Relaxed structures: Rb2Si2Se5

Biaxial strain was applied to Rb2Si2Se5 in the (001) plane. Positive strain is tensile. Indices refer to the conventional cell of the ordered crystal (C2/c). The atoms and the rest of the lattice relaxed, so that the only stress is the imposed one.

Rb2Si2Se5 (C2/c), -1.2% biaxial strain in the (001) plane, relaxed in r2SCAN:
{"group": "C2/c", "cell": {"a": 15.977, "b": 15.874, "c": 9.496, "beta": 104.3}, "sites": [["Rb", "8f", 0.131, 0.4228, 0.6241], ["Rb", "8f", 0.1573, 0.1371, 0.8713], ["Se", "4e", 0, 0.0437, 0.25], ["Se", "4e", 0, 0.3832, 0.25], ["Se", "8f", 0.0385, 0.2144, 0.5358], ["Se", "8f", 0.1211, 0.3743, 0.9726], ["Se", "8f", 0.1701, 0.2137, 0.2594], ["Se", "8f", 0.2006, 0.0537, 0.5437], ["Si", "8f", 0.0655, 0.2956, 0.1147], ["Si", "8f", 0.1026, 0.1282, 0.3959]]}

Rb2Si2Se5 (C2/c), -1.2% biaxial strain in the (001) plane, relaxed in PBEsol:
{"group": "C2/c", "cell": {"a": 15.885, "b": 15.748, "c": 9.367, "beta": 102.57}, "sites": [["Rb", "8f", 0.1293, 0.4195, 0.6146], ["Rb", "8f", 0.1585, 0.1362, 0.8709], ["Se", "4e", 0, 0.0437, 0.25], ["Se", "4e", 0, 0.3863, 0.25], ["Se", "8f", 0.0354, 0.2157, 0.5387], ["Se", "8f", 0.1248, 0.3777, 0.9687], ["Se", "8f", 0.1706, 0.2155, 0.2564], ["Se", "8f", 0.1977, 0.0542, 0.5416], ["Si", "8f", 0.0669, 0.2975, 0.1123], ["Si", "8f", 0.1006, 0.1294, 0.3944]]}

Rb2Si2Se5 (C2/c), -1.2% biaxial strain in the (001) plane, relaxed in HSE06:
{"group": "C2/c", "cell": {"a": 16.182, "b": 16.223, "c": 9.513, "beta": 99.63}, "sites": [["Rb", "8f", 0.1256, 0.4178, 0.1087], ["Rb", "8f", 0.16, 0.1311, 0.3658], ["Se", "4e", 0, 0.0535, 0.75], ["Se", "4e", 0, 0.3839, 0.75], ["Se", "8f", 0.0318, 0.2193, 0.0323], ["Se", "8f", 0.1254, 0.3782, 0.4692], ["Se", "8f", 0.1653, 0.2188, 0.744], ["Se", "8f", 0.1894, 0.0619, 0.0215], ["Si", "8f", 0.0662, 0.299, 0.6094], ["Si", "8f", 0.0966, 0.1363, 0.8853]]}

Rb2Si2Se5 (C2/c), -2.4% biaxial strain in the (001) plane, relaxed in r2SCAN:
{"group": "C2/c", "cell": {"a": 15.791, "b": 15.681, "c": 9.58, "beta": 104.41}, "sites": [["Rb", "8f", 0.1298, 0.4236, 0.6277], ["Rb", "8f", 0.1574, 0.1391, 0.8675], ["Se", "4e", 0, 0.0408, 0.25], ["Se", "4e", 0, 0.3841, 0.25], ["Se", "8f", 0.0392, 0.2132, 0.5335], ["Se", "8f", 0.1209, 0.3743, 0.9729], ["Se", "8f", 0.1719, 0.2126, 0.2593], ["Se", "8f", 0.203, 0.0514, 0.5433], ["Si", "8f", 0.0657, 0.2952, 0.1158], ["Si", "8f", 0.104, 0.1262, 0.3954]]}

Rb2Si2Se5 (C2/c), -2.4% biaxial strain in the (001) plane, relaxed in PBEsol:
{"group": "C2/c", "cell": {"a": 15.698, "b": 15.557, "c": 9.455, "beta": 102.81}, "sites": [["Rb", "8f", 0.1279, 0.4204, 0.6183], ["Rb", "8f", 0.1587, 0.1387, 0.8667], ["Se", "4e", 0, 0.0401, 0.25], ["Se", "4e", 0, 0.3867, 0.25], ["Se", "8f", 0.0363, 0.214, 0.5362], ["Se", "8f", 0.1243, 0.3772, 0.969], ["Se", "8f", 0.1724, 0.2138, 0.2564], ["Se", "8f", 0.2004, 0.0513, 0.5413], ["Si", "8f", 0.0671, 0.2967, 0.1135], ["Si", "8f", 0.1022, 0.1268, 0.3938]]}

Rb2Si2Se5 (C2/c), -2.4% biaxial strain in the (001) plane, relaxed in HSE06:
{"group": "C2/c", "cell": {"a": 15.987, "b": 16.026, "c": 9.603, "beta": 100.33}, "sites": [["Rb", "8f", 0.1244, 0.4191, 0.1142], ["Rb", "8f", 0.16, 0.1338, 0.3607], ["Se", "4e", 0, 0.0493, 0.75], ["Se", "4e", 0, 0.3835, 0.75], ["Se", "8f", 0.0337, 0.217, 0.0302], ["Se", "8f", 0.1246, 0.3771, 0.4705], ["Se", "8f", 0.1672, 0.2163, 0.745], ["Se", "8f", 0.1929, 0.0582, 0.0224], ["Si", "8f", 0.0662, 0.2975, 0.611], ["Si", "8f", 0.0985, 0.133, 0.8854]]}

Rb2Si2Se5 (C2/c), -3.6% biaxial strain in the (001) plane, relaxed in r2SCAN:
{"group": "C2/c", "cell": {"a": 15.599, "b": 15.488, "c": 9.674, "beta": 104.5}, "sites": [["Rb", "8f", 0.1286, 0.4247, 0.6313], ["Rb", "8f", 0.1571, 0.141, 0.8641], ["Se", "4e", 0, 0.0382, 0.25], ["Se", "4e", 0, 0.3851, 0.25], ["Se", "8f", 0.0401, 0.2123, 0.531], ["Se", "8f", 0.1207, 0.3742, 0.9731], ["Se", "8f", 0.1737, 0.2116, 0.259], ["Se", "8f", 0.2053, 0.0493, 0.5427], ["Si", "8f", 0.066, 0.295, 0.1168], ["Si", "8f", 0.1054, 0.1244, 0.3946]]}

Rb2Si2Se5 (C2/c), -3.6% biaxial strain in the (001) plane, relaxed in PBEsol:
{"group": "C2/c", "cell": {"a": 15.507, "b": 15.365, "c": 9.551, "beta": 103.01}, "sites": [["Rb", "8f", 0.1263, 0.4213, 0.6221], ["Rb", "8f", 0.1588, 0.1407, 0.8625], ["Se", "4e", 0, 0.0368, 0.25], ["Se", "4e", 0, 0.3872, 0.25], ["Se", "8f", 0.0372, 0.2124, 0.5336], ["Se", "8f", 0.1239, 0.3768, 0.9694], ["Se", "8f", 0.1744, 0.2122, 0.2564], ["Se", "8f", 0.2031, 0.0486, 0.541], ["Si", "8f", 0.0674, 0.2959, 0.1147], ["Si", "8f", 0.1037, 0.1243, 0.3932]]}

Rb2Si2Se5 (C2/c), -3.6% biaxial strain in the (001) plane, relaxed in HSE06:
{"group": "C2/c", "cell": {"a": 15.789, "b": 15.829, "c": 9.7, "beta": 100.92}, "sites": [["Rb", "8f", 0.1236, 0.4201, 0.6192], ["Rb", "8f", 0.1597, 0.1362, 0.8567], ["Se", "4e", 0, 0.0455, 0.25], ["Se", "4e", 0, 0.3836, 0.25], ["Se", "8f", 0.0351, 0.2151, 0.528], ["Se", "8f", 0.1243, 0.3762, 0.9721], ["Se", "8f", 0.1692, 0.2142, 0.2463], ["Se", "8f", 0.196, 0.0549, 0.5234], ["Si", "8f", 0.0664, 0.2963, 0.1128], ["Si", "8f", 0.1003, 0.1301, 0.3856]]}

Rb2Si2Se5 (C2/c), -3.6% biaxial strain in the (001) plane, other dimensions held, relaxed in r2SCAN:
{"group": "C2/c", "cell": {"a": 15.588, "b": 15.488, "c": 9.396, "beta": 102.55}, "sites": [["Rb", "8f", 0.1269, 0.4228, 0.6203], ["Rb", "8f", 0.1593, 0.1413, 0.8644], ["Se", "4e", 0, 0.0378, 0.25], ["Se", "4e", 0, 0.3859, 0.25], ["Se", "8f", 0.0368, 0.2126, 0.5356], ["Se", "8f", 0.1238, 0.3752, 0.9661], ["Se", "8f", 0.1731, 0.2119, 0.2551], ["Se", "8f", 0.2011, 0.049, 0.543], ["Si", "8f", 0.0673, 0.2953, 0.113], ["Si", "8f", 0.1031, 0.1242, 0.3944]]}

Rb2Si2Se5 (C2/c), -3.6% biaxial strain in the (001) plane, other dimensions held, relaxed in PBEsol:
{"group": "C2/c", "cell": {"a": 15.504, "b": 15.365, "c": 9.266, "beta": 101.47}, "sites": [["Rb", "8f", 0.1254, 0.4203, 0.6125], ["Rb", "8f", 0.161, 0.1413, 0.8639], ["Se", "4e", 0, 0.0359, 0.25], ["Se", "4e", 0, 0.3877, 0.25], ["Se", "8f", 0.0348, 0.2125, 0.539], ["Se", "8f", 0.1263, 0.3772, 0.9623], ["Se", "8f", 0.1739, 0.2121, 0.2532], ["Se", "8f", 0.1999, 0.0479, 0.5427], ["Si", "8f", 0.0683, 0.2959, 0.1111], ["Si", "8f", 0.1019, 0.1237, 0.3938]]}

Rb2Si2Se5 (C2/c), -3.6% biaxial strain in the (001) plane, other dimensions held, relaxed in HSE06:
{"group": "C2/c", "cell": {"a": 15.804, "b": 15.829, "c": 9.409, "beta": 98.1}, "sites": [["Rb", "8f", 0.1211, 0.4189, 0.1068], ["Rb", "8f", 0.1621, 0.1365, 0.3561], ["Se", "4e", 0, 0.046, 0.75], ["Se", "4e", 0, 0.385, 0.75], ["Se", "8f", 0.0313, 0.2162, 0.0332], ["Se", "8f", 0.1283, 0.3776, 0.4622], ["Se", "8f", 0.1682, 0.2153, 0.7387], ["Se", "8f", 0.1913, 0.0555, 0.0197], ["Si", "8f", 0.0677, 0.2974, 0.6068], ["Si", "8f", 0.0976, 0.1308, 0.8836]]}
